Computed properties of FeBi2SnO6 (P21/c)

The starting structure is a calculated one from the Alexandria database (agm004949178).

Method
Structure relaxed by HSE06 in our DFT code. Also run on that structure: local-orbital PBEsol+U (SIESTA; U = 3.5 eV on Fe 3d). Relaxed separately: r2SCAN (our DFT code).

Computing times, on virtual CPUs of a shared AMD EPYC server
Method | k-points | One run
HSE06 (our DFT code) | 5×4×3 | 2.7 min on 8 CPUs
r2SCAN (our DFT code) | 5×4×3 | 93 s on 4 CPUs
PBEsol+U (SIESTA) | 5×4×3 | not given
r2SCAN+rVV10 (our DFT code) | 5×4×3 | 78 s on 8 CPUs
HSE12s (our DFT code) | 3×2×2 | 2.8 min on 2 CPUs
PBEsol+DMFT (w2dynamics) | 6×6×4 | not given
One run is the wall time to compute the 20-atom cell from scratch, at fixed geometry with those k-points, plus any analysis of its bands, orbitals and charges, which differs between methods. DMFT's k-points and times are for primitive cells, which can have fewer atoms, and one run covers its bands and all the iterations of its loop.

Spin-orbit coupling is left out of the properties listed below, though the crystal holds Bi. Bulk FeBi2SnO6 was computed with parallel spins. At its relaxed geometry under PBEsol, one antiparallel start ends within 15 meV per magnetic atom, so the true order is left open.

Properties
Band gap (eV): HSE06 gives 2.82, r2SCAN gives 0.74, PBEsol+U gives 1.44
Formation energy (eV/atom): HSE06 gives −1.326, r2SCAN gives −1.420
Spin moment per atom (μB): HSE06 gives 0.40, r2SCAN gives 0.40, PBEsol+U gives 0.40
Volume per atom (Å³): HSE06 gives 12.95, r2SCAN gives 12.96

The hybrid HSE12s in our DFT code disagrees on the band gap, giving 3.53 eV. Dynamical mean-field theory (PBEsol+DMFT in w2dynamics; U = 7.2 eV and J = 0.82 eV on Fe d; a static U of 8 eV on O p) describes the paramagnet at 600 K. Such results depend on U and J, and a gap is typically 0.6 eV off. The paramagnet is an insulator, whose states are 93% Fe d just below the gap and 8% just above. It has a gap of about 2.4 eV and unscreened d moments of up to 3.9 μB.

Stability
At 0 K, PBEsol in our DFT code finds no imaginary vibration at the zone centre.

Structure
data_FeBi2SnO6
_symmetry_space_group_name_H-M 'P21/c'
_symmetry_Int_Tables_number 14
_cell_length_a 5.521
_cell_length_b 6.027
_cell_length_c 9.457
_cell_angle_alpha 90
_cell_angle_beta 124.62
_cell_angle_gamma 90
loop_
_atom_site_label
_atom_site_fract_x
_atom_site_fract_y
_atom_site_fract_z
O1 0.8666 0.3302 0.0474
O2 0.2811 0.2997 0.4447
O3 0.6303 0.4613 0.2528
Fe1 0 0 0
Sn1 0.5 0 0.5
Bi1 0.2383 0.5465 0.2506